Relaxed structures: SrCu

In SrCu, every Sr atom was replaced by Ca or La. Each began in the structure of SrCu, and the atoms and the lattice relaxed within its symmetry.

SrCu (Cmcm), relaxed in r2SCAN (our DFT code):
{"group": "Cmcm", "cell": {"a": 4.456, "b": 11.606, "c": 4.373}, "sites": [["Cu", "4c", 0, 0.4491, 0.75], ["Sr", "4c", 0, 0.1392, 0.75]]}

SrCu (Cmcm), relaxed in PBEsol (our DFT code):
{"group": "Cmcm", "cell": {"a": 4.361, "b": 11.459, "c": 4.32}, "sites": [["Cu", "4c", 0, 0.447, 0.75], ["Sr", "4c", 0, 0.1395, 0.75]]}

SrCu (Cmcm), relaxed in BEEF-vdW (VASP):
{"group": "Cmcm", "cell": {"a": 4.407, "b": 11.859, "c": 4.498}, "sites": [["Cu", "4c", 0, 0.4417, 0.25], ["Sr", "4c", 0, 0.1387, 0.25]]}

SrCu (Cmcm), relaxed in r2SCAN+D4 (our DFT code):
{"group": "Cmcm", "cell": {"a": 4.447, "b": 11.494, "c": 4.362}, "sites": [["Cu", "4c", 0, 0.4483, 0.75], ["Sr", "4c", 0, 0.1399, 0.75]]}

SrCu (Cmcm), relaxed in HSE06 (our DFT code):
{"group": "Cmcm", "cell": {"a": 4.48, "b": 11.935, "c": 4.441}, "sites": [["Cu", "4c", 0, 0.4459, 0.75], ["Sr", "4c", 0, 0.1385, 0.75]]}

SrCu (Cmcm), relaxed in vdW-DF-cx (SIESTA):
{"group": "Cmcm", "cell": {"a": 4.347, "b": 11.465, "c": 4.341}, "sites": [["Cu", "4c", 0, 0.4449, 0.75], ["Sr", "4c", 0, 0.1415, 0.75]]}

CaCu (Cmcm), relaxed in r2SCAN (our DFT code):
{"group": "Cmcm", "cell": {"a": 4.189, "b": 10.658, "c": 4.229}, "sites": [["Ca", "4c", 0, 0.1419, 0.25], ["Cu", "4c", 0, 0.4429, 0.25]]}

CaCu (Cmcm), relaxed in PBEsol (our DFT code):
{"group": "Cmcm", "cell": {"a": 4.074, "b": 10.643, "c": 4.199}, "sites": [["Ca", "4c", 0, 0.1418, 0.25], ["Cu", "4c", 0, 0.4407, 0.25]]}

CaCu (Cmcm), relaxed in BEEF-vdW (VASP):
{"group": "Cmcm", "cell": {"a": 4.106, "b": 11.032, "c": 4.356}, "sites": [["Ca", "4c", 0, 0.1412, 0.25], ["Cu", "4c", 0, 0.4365, 0.25]]}

CaCu (Cmcm), relaxed in r2SCAN+D4 (our DFT code):
{"group": "Cmcm", "cell": {"a": 4.166, "b": 10.614, "c": 4.218}, "sites": [["Ca", "4c", 0, 0.1422, 0.25], ["Cu", "4c", 0, 0.4424, 0.25]]}

CaCu (Cmcm), relaxed in HSE06 (our DFT code):
{"group": "Cmcm", "cell": {"a": 4.226, "b": 10.969, "c": 4.269}, "sites": [["Ca", "4c", 0, 0.1415, 0.25], ["Cu", "4c", 0, 0.4398, 0.25]]}

CaCu (Cmcm), relaxed in vdW-DF-cx (SIESTA):
{"group": "Cmcm", "cell": {"a": 4.061, "b": 10.716, "c": 4.217}, "sites": [["Ca", "4c", 0, 0.1434, 0.25], ["Cu", "4c", 0, 0.4395, 0.25]]}

LaCu (Cmcm), relaxed in r2SCAN (our DFT code):
{"group": "Cmcm", "cell": {"a": 4.125, "b": 10.49, "c": 4.584}, "sites": [["Cu", "4c", 0, 0.441, 0.25], ["La", "4c", 0, 0.1451, 0.25]]}

LaCu (Cmcm), relaxed in PBEsol (our DFT code):
{"group": "Cmcm", "cell": {"a": 4.02, "b": 10.517, "c": 4.459}, "sites": [["Cu", "4c", 0, 0.4399, 0.25], ["La", "4c", 0, 0.1457, 0.25]]}

LaCu (Cmcm), relaxed in BEEF-vdW (VASP):
{"group": "Cmcm", "cell": {"a": 4.042, "b": 10.999, "c": 4.636}, "sites": [["Cu", "4c", 0, 0.434, 0.25], ["La", "4c", 0, 0.1422, 0.25]]}

LaCu (Cmcm), relaxed in HSE06 (our DFT code):
{"group": "Cmcm", "cell": {"a": 4.071, "b": 10.65, "c": 4.723}, "sites": [["Cu", "4c", 0, 0.4377, 0.25], ["La", "4c", 0, 0.1428, 0.25]]}

CaCu (Cmcm), held on the lattice of SrCu, relaxed in r2SCAN (our DFT code):
{"group": "Cmcm", "cell": {"a": 4.455, "b": 11.608, "c": 4.373}, "sites": [["Ca", "4c", 0, 0.1338, 0.75], ["Cu", "4c", 0, 0.452, 0.75]]}

CaCu (Cmcm), held on the lattice of SrCu, relaxed in PBEsol (our DFT code):
{"group": "Cmcm", "cell": {"a": 4.36, "b": 11.458, "c": 4.321}, "sites": [["Ca", "4c", 0, 0.1345, 0.75], ["Cu", "4c", 0, 0.4493, 0.75]]}

CaCu (Cmcm), held on the lattice of SrCu, relaxed in BEEF-vdW (VASP):
{"group": "Cmcm", "cell": {"a": 4.406, "b": 11.862, "c": 4.498}, "sites": [["Ca", "4c", 0, 0.1352, 0.25], ["Cu", "4c", 0, 0.444, 0.25]]}

CaCu (Cmcm), held on the lattice of SrCu, relaxed in HSE06 (our DFT code):
{"group": "Cmcm", "cell": {"a": 4.48, "b": 11.932, "c": 4.442}, "sites": [["Ca", "4c", 0, 0.1344, 0.75], ["Cu", "4c", 0, 0.4483, 0.75]]}
